Relaxed structures: Co2AgAl2

One point defect at a time was put into Co2AgAl2: Co vacancy (next to 6 Al and 6 Co); Al-on-Ag antisite; Co-on-Ag antisite. The perfect cell has 35 atoms. Its lattice was held, and the atoms relaxed.

Co2AgAl2 (R3m), spin-polarized, relaxed in r2SCAN:
{"group": "R3m", "cell": {"a": 2.737, "c": 31.464}, "sites": [["Ag", "3a", 0, 0, 0.9988], ["Al", "3a", 0, 0, 0.1987], ["Al", "3a", 0, 0, 0.4065], ["Co", "3a", 0, 0, 0.5938], ["Co", "3a", 0, 0, 0.8022]]}

A neutral Co vacancy (next to 6 Al and 6 Co) in Co2AgAl2 (R3m), 35-atom cell, spin-polarized, relaxed in r2SCAN:
{"group": "R3", "cell": {"a": 7.242, "c": 31.464}, "sites": [["Ag", "3a", 0, 0, 0.2845], ["Ag", "9b", 0.0488, 0.8109, 0.9523], ["Ag", "9b", 0.1421, 0.4273, 0.284], ["Al", "3a", 0, 0, 0.4876], ["Al", "3a", 0, 0, 0.6893], ["Al", "9b", 0.0439, 0.8054, 0.3603], ["Al", "9b", 0.0468, 0.8032, 0.1465], ["Al", "9b", 0.137, 0.4283, 0.4827], ["Al", "9b", 0.1417, 0.43, 0.6991], ["Co", "3a", 0, 0, 0.8787], ["Co", "9b", 0.0337, 0.8188, 0.7533], ["Co", "9b", 0.0499, 0.7998, 0.5459], ["Co", "9b", 0.1467, 0.4342, 0.8775], ["Co", "9b", 0.1554, 0.4509, 0.089]]}

A neutral Co vacancy (next to 6 Al and 6 Co) in Co2AgAl2 (R3m), 35-atom cell, spin-polarized, relaxed in PBEsol:
{"group": "R3", "cell": {"a": 7.2, "c": 30.611}, "sites": [["Ag", "3a", 0, 0, 0.4292], ["Ag", "9b", 0.0472, 0.2377, 0.1003], ["Ag", "9b", 0.1464, 0.7187, 0.4268], ["Al", "3a", 0, 0, 0.0259], ["Al", "3a", 0, 0, 0.2215], ["Al", "9b", 0.0387, 0.2356, 0.8974], ["Al", "9b", 0.0444, 0.2357, 0.6811], ["Al", "9b", 0.1346, 0.715, 0.235], ["Al", "9b", 0.1386, 0.7101, 0.0211], ["Co", "3a", 0, 0, 0.8336], ["Co", "9b", 0.0324, 0.2134, 0.2916], ["Co", "9b", 0.0405, 0.2184, 0.5049], ["Co", "9b", 0.1067, 0.7212, 0.8354], ["Co", "9b", 0.1471, 0.6979, 0.6275]]}

A neutral Al-on-Ag antisite in Co2AgAl2 (R3m), 35-atom cell, spin-polarized, relaxed in r2SCAN:
{"group": "R3", "cell": {"a": 7.242, "c": 31.464}, "sites": [["Ag", "9b", 0.0512, 0.8091, 0.9521], ["Ag", "9b", 0.1419, 0.4243, 0.2853], ["Al", "3a", 0, 0, 0.2746], ["Al", "3a", 0, 0, 0.4852], ["Al", "3a", 0, 0, 0.6925], ["Al", "9b", 0.0475, 0.81, 0.1513], ["Al", "9b", 0.0481, 0.8119, 0.3583], ["Al", "9b", 0.142, 0.4284, 0.484], ["Al", "9b", 0.1435, 0.4293, 0.6933], ["Co", "3a", 0, 0, 0.0887], ["Co", "3a", 0, 0, 0.8798], ["Co", "9b", 0.0447, 0.8076, 0.7545], ["Co", "9b", 0.0507, 0.8103, 0.5468], ["Co", "9b", 0.1406, 0.4257, 0.8795], ["Co", "9b", 0.1477, 0.432, 0.088]]}

A neutral Al-on-Ag antisite in Co2AgAl2 (R3m), 35-atom cell, spin-polarized, relaxed in PBEsol:
{"group": "R3", "cell": {"a": 7.2, "c": 30.611}, "sites": [["Ag", "9b", 0.0529, 0.2425, 0.0966], ["Ag", "9b", 0.144, 0.7198, 0.4273], ["Al", "3a", 0, 0, 0.0203], ["Al", "3a", 0, 0, 0.2264], ["Al", "3a", 0, 0, 0.4461], ["Al", "9b", 0.0445, 0.2368, 0.6855], ["Al", "9b", 0.0506, 0.2389, 0.8996], ["Al", "9b", 0.1446, 0.7166, 0.0206], ["Al", "9b", 0.1451, 0.7157, 0.2298], ["Co", "3a", 0, 0, 0.6252], ["Co", "3a", 0, 0, 0.8351], ["Co", "9b", 0.0502, 0.2306, 0.2924], ["Co", "9b", 0.0593, 0.264, 0.5027], ["Co", "9b", 0.1319, 0.7275, 0.8344], ["Co", "9b", 0.1411, 0.715, 0.6268]]}

A neutral Co-on-Ag antisite in Co2AgAl2 (R3m), 35-atom cell, spin-polarized, relaxed in r2SCAN:
{"group": "R3", "cell": {"a": 7.242, "c": 31.464}, "sites": [["Ag", "9b", 0.0526, 0.8103, 0.9516], ["Ag", "9b", 0.1427, 0.4252, 0.2847], ["Al", "3a", 0, 0, 0.4849], ["Al", "3a", 0, 0, 0.6921], ["Al", "9b", 0.0471, 0.8128, 0.3569], ["Al", "9b", 0.0473, 0.8094, 0.1513], ["Al", "9b", 0.1414, 0.4293, 0.4847], ["Al", "9b", 0.1442, 0.4283, 0.6924], ["Co", "3a", 0, 0, 0.0881], ["Co", "3a", 0, 0, 0.2816], ["Co", "3a", 0, 0, 0.8797], ["Co", "9b", 0.0443, 0.8064, 0.7544], ["Co", "9b", 0.0484, 0.8077, 0.5466], ["Co", "9b", 0.1447, 0.4306, 0.0876], ["Co", "9b", 0.15, 0.438, 0.881]]}

A neutral Co-on-Ag antisite in Co2AgAl2 (R3m), 35-atom cell, spin-polarized, relaxed in PBEsol:
{"group": "R3", "cell": {"a": 7.2, "c": 30.611}, "sites": [["Ag", "9b", 0.0515, 0.2421, 0.0954], ["Ag", "9b", 0.1426, 0.718, 0.4297], ["Al", "3a", 0, 0, 0.0192], ["Al", "3a", 0, 0, 0.2321], ["Al", "9b", 0.0467, 0.2377, 0.8978], ["Al", "9b", 0.0496, 0.238, 0.6866], ["Al", "9b", 0.1422, 0.7137, 0.2302], ["Al", "9b", 0.147, 0.7137, 0.0225], ["Co", "3a", 0, 0, 0.4359], ["Co", "3a", 0, 0, 0.6257], ["Co", "3a", 0, 0, 0.8356], ["Co", "9b", 0.0421, 0.2292, 0.4993], ["Co", "9b", 0.049, 0.2391, 0.2937], ["Co", "9b", 0.1372, 0.7112, 0.6266], ["Co", "9b", 0.1502, 0.7161, 0.8353]]}
